Relaxed structures: ZnSnP2

Biaxial strain was applied to ZnSnP2 in the (001) plane. Positive strain is tensile. Indices refer to the conventional cell of the ordered crystal (P-4m2). The atoms and the rest of the lattice relaxed, so that the only stress is the imposed one.

ZnSnP2 (P-4m2), relaxed in r2SCAN (VASP):
{"group": "P-4m2", "cell": {"a": 4.002, "c": 5.632}, "sites": [["P", "2g", 0, 0.5, 0.2271], ["Sn", "1c", 0.5, 0.5, 0.5], ["Zn", "1a", 0, 0, 0]]}

ZnSnP2 (P-4m2), relaxed in PBEsol (VASP):
{"group": "P-4m2", "cell": {"a": 3.99, "c": 5.597}, "sites": [["P", "2g", 0, 0.5, 0.2246], ["Sn", "1c", 0.5, 0.5, 0.5], ["Zn", "1a", 0, 0, 0]]}

ZnSnP2 (P-4m2), relaxed in SCAN (VASP):
{"group": "P-4m2", "cell": {"a": 3.999, "c": 5.625}, "sites": [["P", "2g", 0, 0.5, 0.2256], ["Sn", "1c", 0.5, 0.5, 0.5], ["Zn", "1a", 0, 0, 0]]}

ZnSnP2 (P-4m2), -0.8% biaxial strain in the (001) plane, relaxed in r2SCAN (VASP):
{"group": "P-4m2", "cell": {"a": 3.97, "c": 5.675}, "sites": [["P", "2g", 0, 0.5, 0.2276], ["Sn", "1c", 0.5, 0.5, 0.5], ["Zn", "1a", 0, 0, 0]]}

ZnSnP2 (P-4m2), -0.8% biaxial strain in the (001) plane, relaxed in PBEsol (VASP):
{"group": "P-4m2", "cell": {"a": 3.958, "c": 5.643}, "sites": [["P", "2g", 0, 0.5, 0.2252], ["Sn", "1c", 0.5, 0.5, 0.5], ["Zn", "1a", 0, 0, 0]]}

ZnSnP2 (P-4m2), -0.8% biaxial strain in the (001) plane, relaxed in SCAN (VASP):
{"group": "P-4m2", "cell": {"a": 3.967, "c": 5.667}, "sites": [["P", "2g", 0, 0.5, 0.2261], ["Sn", "1c", 0.5, 0.5, 0.5], ["Zn", "1a", 0, 0, 0]]}

ZnSnP2 (P-4m2), +0.8% biaxial strain in the (001) plane, relaxed in r2SCAN (VASP):
{"group": "P-4m2", "cell": {"a": 4.034, "c": 5.587}, "sites": [["P", "2g", 0, 0.5, 0.2266], ["Sn", "1c", 0.5, 0.5, 0.5], ["Zn", "1a", 0, 0, 0]]}

ZnSnP2 (P-4m2), +0.8% biaxial strain in the (001) plane, relaxed in PBEsol (VASP):
{"group": "P-4m2", "cell": {"a": 4.022, "c": 5.551}, "sites": [["P", "2g", 0, 0.5, 0.2241], ["Sn", "1c", 0.5, 0.5, 0.5], ["Zn", "1a", 0, 0, 0]]}

ZnSnP2 (P-4m2), +0.8% biaxial strain in the (001) plane, relaxed in SCAN (VASP):
{"group": "P-4m2", "cell": {"a": 4.031, "c": 5.577}, "sites": [["P", "2g", 0, 0.5, 0.225], ["Sn", "1c", 0.5, 0.5, 0.5], ["Zn", "1a", 0, 0, 0]]}

ZnSnP2 (P-4m2), +1.6% biaxial strain in the (001) plane, relaxed in r2SCAN (VASP):
{"group": "P-4m2", "cell": {"a": 4.066, "c": 5.542}, "sites": [["P", "2g", 0, 0.5, 0.2261], ["Sn", "1c", 0.5, 0.5, 0.5], ["Zn", "1a", 0, 0, 0]]}

ZnSnP2 (P-4m2), +1.6% biaxial strain in the (001) plane, relaxed in PBEsol (VASP):
{"group": "P-4m2", "cell": {"a": 4.054, "c": 5.504}, "sites": [["P", "2g", 0, 0.5, 0.2234], ["Sn", "1c", 0.5, 0.5, 0.5], ["Zn", "1a", 0, 0, 0]]}

ZnSnP2 (P-4m2), +1.6% biaxial strain in the (001) plane, relaxed in SCAN (VASP):
{"group": "P-4m2", "cell": {"a": 4.063, "c": 5.531}, "sites": [["P", "2g", 0, 0.5, 0.2245], ["Sn", "1c", 0.5, 0.5, 0.5], ["Zn", "1a", 0, 0, 0]]}

ZnSnP2 (P-4m2), +1.6% biaxial strain in the (001) plane, other dimensions held, relaxed in r2SCAN (VASP):
{"group": "P-4m2", "cell": {"a": 4.066, "c": 5.632}, "sites": [["P", "2g", 0, 0.5, 0.2273], ["Sn", "1c", 0.5, 0.5, 0.5], ["Zn", "1a", 0, 0, 0]]}

ZnSnP2 (P-4m2), +1.6% biaxial strain in the (001) plane, other dimensions held, relaxed in PBEsol (VASP):
{"group": "P-4m2", "cell": {"a": 4.054, "c": 5.597}, "sites": [["P", "2g", 0, 0.5, 0.2247], ["Sn", "1c", 0.5, 0.5, 0.5], ["Zn", "1a", 0, 0, 0]]}

ZnSnP2 (P-4m2), +1.6% biaxial strain in the (001) plane, other dimensions held, relaxed in SCAN (VASP):
{"group": "P-4m2", "cell": {"a": 4.063, "c": 5.625}, "sites": [["P", "2g", 0, 0.5, 0.2257], ["Sn", "1c", 0.5, 0.5, 0.5], ["Zn", "1a", 0, 0, 0]]}
